Relaxed structures: CaCu3Sn4O12

One point defect at a time was put into CaCu3Sn4O12: O vacancy; Cu vacancy; Sn vacancy. The perfect cell has 40 atoms. Its lattice was held, and the atoms relaxed.

CaCu3Sn4O12 (Im-3), spin-polarized, relaxed in r2SCAN:
{"group": "Im-3", "cell": {"a": 7.664}, "sites": [["Ca", "2a", 0, 0, 0], ["Cu", "6b", 0, 0, 0.5], ["O", "24g", 0, 0.3075, 0.1708], ["Sn", "8c", 0.25, 0.25, 0.25]]}

CaCu3Sn4O12 (Im-3), spin-polarized, relaxed in PBEsol:
{"group": "Im-3", "cell": {"a": 7.669}, "sites": [["Ca", "2a", 0, 0, 0], ["Cu", "6b", 0, 0, 0.5], ["O", "24g", 0, 0.3077, 0.1689], ["Sn", "8c", 0.25, 0.25, 0.25]]}

CaCu3Sn4O12 (Im-3), spin-polarized, relaxed in r2SCAN+D3(BJ)-ATM:
{"group": "Im-3", "cell": {"a": 7.648}, "sites": [["Ca", "2a", 0, 0, 0], ["Cu", "6b", 0, 0, 0.5], ["O", "24g", 0, 0.3075, 0.1707], ["Sn", "8c", 0.25, 0.25, 0.25]]}

A neutral O vacancy in CaCu3Sn4O12 (Im-3), 40-atom cell, spin-polarized, relaxed in r2SCAN:
39
Lattice="0 -7.6638 0 0 0 7.6638 -7.6638 0 0" pbc="T T T"
Cu -3.725 -7.531 0
O -5.235 -6.306 0
Cu -3.861 -3.835 0
Cu -0.013 -3.837 0
O -5.344 -1.317 0
O -2.248 -1.116 0
Ca -7.543 -0.102 0
O -0.011 -5.316 1.295
O -0.009 -2.367 1.311
O -2.528 -3.82 1.437
O -5.143 -3.841 1.49
Sn -5.761 -5.751 1.919
Sn -1.942 -5.777 1.879
Sn -5.743 -1.929 1.916
Sn -1.918 -1.902 1.909
O -6.36 -0.009 2.341
O -1.307 -0.007 2.381
O -3.856 -6.191 2.539
O -3.831 -1.483 2.522
Cu -7.653 -7.658 3.832
O -6.238 -5.164 3.832
O -1.53 -5.159 3.832
Ca -3.797 -3.839 3.832
Cu -0.037 -3.848 3.832
O -6.206 -2.529 3.832
O -1.507 -2.54 3.832
Cu -3.836 -0.011 3.832
O -3.856 -6.191 5.124
O -3.831 -1.483 5.142
O -6.36 -0.009 5.323
O -1.307 -0.007 5.282
Sn -5.761 -5.751 5.745
Sn -5.743 -1.929 5.748
Sn -1.942 -5.777 5.785
Sn -1.918 -1.902 5.755
O -5.143 -3.841 6.174
O -2.528 -3.82 6.227
O -0.011 -5.316 6.369
O -0.009 -2.367 6.352

A neutral O vacancy in CaCu3Sn4O12 (Im-3), 40-atom cell, spin-polarized, relaxed in PBEsol (doubtful):
39
Lattice="0 -7.6692 0 0 0 7.6692 -7.6692 0 0" pbc="T T T"
Cu -3.692 -7.499 0
O -5.172 -6.279 0
Cu -3.872 -3.869 0
Cu -0.036 -3.857 0
O -5.374 -1.28 0
O -2.226 -1.052 0
Ca -7.557 -0.103 0
O -0.03 -5.351 1.267
O -0.019 -2.39 1.302
O -2.532 -3.844 1.414
O -5.138 -3.847 1.496
Sn -5.766 -5.762 1.918
Sn -1.94 -5.772 1.945
Sn -5.754 -1.928 1.9
Sn -1.927 -1.904 1.903
O -6.375 -0.012 2.332
O -1.294 -7.668 2.377
O -3.853 -6.218 2.547
O -3.838 -1.525 2.537
O -6.235 -5.141 3.835
O -1.508 -5.107 3.835
Ca -3.867 -3.779 3.835
Cu -0.016 -3.818 3.835
O -6.2 -2.532 3.835
O -1.491 -2.53 3.835
Cu -7.654 -0.018 3.835
Cu -3.855 -0.033 3.835
O -3.853 -6.218 5.122
O -3.838 -1.525 5.132
O -1.294 -7.668 5.292
O -6.375 -0.012 5.337
Sn -1.94 -5.772 5.725
Sn -5.766 -5.762 5.751
Sn -5.754 -1.928 5.77
Sn -1.927 -1.904 5.766
O -5.138 -3.847 6.173
O -2.532 -3.844 6.255
O -0.03 -5.351 6.402
O -0.019 -2.39 6.367

A neutral O vacancy in CaCu3Sn4O12 (Im-3), 40-atom cell, spin-polarized, relaxed in r2SCAN+D3(BJ)-ATM:
39
Lattice="0 -7.6484 0 0 0 7.6484 -7.6484 0 0" pbc="T T T"
Cu -3.715 -7.513 0
O -5.224 -6.293 0
Cu -3.854 -3.827 0
Cu -0.012 -3.829 0
O -5.329 -1.312 0
O -2.243 -1.115 0
Ca -7.529 -0.101 0
O -0.011 -5.306 1.292
O -0.008 -2.361 1.308
O -2.523 -3.813 1.434
O -5.132 -3.833 1.487
Sn -1.94 -5.767 1.868
Sn -5.75 -5.739 1.915
Sn -5.731 -1.924 1.913
Sn -1.914 -1.899 1.905
O -6.348 -0.009 2.336
O -1.304 -0.006 2.375
O -3.848 -6.178 2.534
O -3.822 -1.479 2.517
Cu -7.639 -7.64 3.824
O -6.227 -5.154 3.824
O -1.529 -5.151 3.824
Ca -3.785 -3.837 3.824
Cu -0.039 -3.842 3.824
O -6.196 -2.524 3.824
O -1.504 -2.537 3.824
Cu -3.827 -0.01 3.824
O -3.848 -6.178 5.114
O -3.822 -1.479 5.132
O -6.348 -0.009 5.312
O -1.304 -0.006 5.273
Sn -5.75 -5.739 5.733
Sn -5.731 -1.924 5.736
Sn -1.914 -1.899 5.744
Sn -1.94 -5.767 5.78
O -5.132 -3.833 6.162
O -2.523 -3.813 6.215
O -0.008 -2.361 6.34
O -0.011 -5.306 6.357

A neutral Cu vacancy in CaCu3Sn4O12 (Im-3), 40-atom cell, spin-polarized, relaxed in r2SCAN:
{"group": "Pmmm", "cell": {"a": 7.664, "b": 7.664, "c": 7.664}, "sites": [["Ca", "1a", 0, 0, 0], ["Ca", "1h", 0.5, 0.5, 0.5], ["Cu", "1b", 0.5, 0, 0], ["Cu", "1c", 0, 0, 0.5], ["Cu", "1d", 0.5, 0, 0.5], ["Cu", "1f", 0.5, 0.5, 0], ["Cu", "1g", 0, 0.5, 0.5], ["O", "4u", 0, 0.2723, 0.1727], ["O", "4v", 0.5, 0.1933, 0.3266], ["O", "4w", 0.1753, 0, 0.3281], ["O", "4x", 0.3298, 0.5, 0.1916], ["O", "4y", 0.3185, 0.163, 0], ["O", "4z", 0.1936, 0.3338, 0.5], ["Sn", "8A", 0.246, 0.2534, 0.2507]]}

A neutral Cu vacancy in CaCu3Sn4O12 (Im-3), 40-atom cell, spin-polarized, relaxed in PBEsol:
{"group": "Pmmm", "cell": {"a": 7.669, "b": 7.669, "c": 7.669}, "sites": [["Ca", "1a", 0, 0, 0], ["Ca", "1h", 0.5, 0.5, 0.5], ["Cu", "1b", 0.5, 0, 0], ["Cu", "1c", 0, 0, 0.5], ["Cu", "1d", 0.5, 0, 0.5], ["Cu", "1f", 0.5, 0.5, 0], ["Cu", "1g", 0, 0.5, 0.5], ["O", "4u", 0, 0.2761, 0.1699], ["O", "4v", 0.5, 0.1901, 0.3322], ["O", "4w", 0.1765, 0, 0.3259], ["O", "4x", 0.3341, 0.5, 0.1933], ["O", "4y", 0.3159, 0.1659, 0], ["O", "4z", 0.1902, 0.3366, 0.5], ["Sn", "8A", 0.2449, 0.2522, 0.2488]]}

A neutral Cu vacancy in CaCu3Sn4O12 (Im-3), 40-atom cell, spin-polarized, relaxed in r2SCAN+D3(BJ)-ATM:
{"group": "Pmmm", "cell": {"a": 7.648, "b": 7.648, "c": 7.648}, "sites": [["Ca", "1a", 0, 0, 0], ["Ca", "1h", 0.5, 0.5, 0.5], ["Cu", "1b", 0.5, 0, 0], ["Cu", "1c", 0, 0, 0.5], ["Cu", "1d", 0.5, 0, 0.5], ["Cu", "1f", 0.5, 0.5, 0], ["Cu", "1g", 0, 0.5, 0.5], ["O", "4u", 0, 0.2731, 0.1723], ["O", "4v", 0.5, 0.1928, 0.3266], ["O", "4w", 0.175, 0, 0.328], ["O", "4x", 0.33, 0.5, 0.1916], ["O", "4y", 0.3184, 0.1631, 0], ["O", "4z", 0.194, 0.3337, 0.5], ["Sn", "8A", 0.2459, 0.2535, 0.2506]]}

A neutral Sn vacancy in CaCu3Sn4O12 (Im-3), 40-atom cell, spin-polarized, relaxed in r2SCAN:
{"group": "R-3", "cell": {"a": 10.838, "c": 13.274}, "sites": [["Ca", "6c", 0, 0, 0.1778], ["Cu", "18f", 0.002, 0.5047, 0.7491], ["O", "18f", 0.0086, 0.1701, 0.419], ["O", "18f", 0.0149, 0.1838, 0.9184], ["O", "18f", 0.0459, 0.2591, 0.6989], ["O", "18f", 0.0513, 0.2509, 0.1982], ["Sn", "3b", 0, 0, 0.5], ["Sn", "9d", 0, 0.5, 0.5], ["Sn", "9e", 0, 0.5, 0]]}

A neutral Sn vacancy in CaCu3Sn4O12 (Im-3), 40-atom cell, spin-polarized, relaxed in PBEsol:
{"group": "R-3", "cell": {"a": 10.846, "c": 13.283}, "sites": [["Ca", "6c", 0, 0, 0.1739], ["Cu", "18f", 0.0018, 0.5048, 0.7493], ["O", "18f", 0.0084, 0.172, 0.4208], ["O", "18f", 0.0152, 0.1848, 0.9203], ["O", "18f", 0.0463, 0.2569, 0.6981], ["O", "18f", 0.0517, 0.2483, 0.1975], ["Sn", "3b", 0, 0, 0.5], ["Sn", "9d", 0, 0.5, 0.5], ["Sn", "9e", 0, 0.5, 0]]}

A neutral Sn vacancy in CaCu3Sn4O12 (Im-3), 40-atom cell, spin-polarized, relaxed in r2SCAN+D3(BJ)-ATM:
{"group": "R-3", "cell": {"a": 10.816, "c": 13.247}, "sites": [["Ca", "6c", 0, 0, 0.1786], ["Cu", "18f", 0.0022, 0.5047, 0.749], ["O", "18f", 0.0085, 0.17, 0.4189], ["O", "18f", 0.015, 0.1835, 0.9187], ["O", "18f", 0.0459, 0.2589, 0.699], ["O", "18f", 0.0513, 0.2509, 0.1983], ["Sn", "3b", 0, 0, 0.5], ["Sn", "9d", 0, 0.5, 0.5], ["Sn", "9e", 0, 0.5, 0]]}
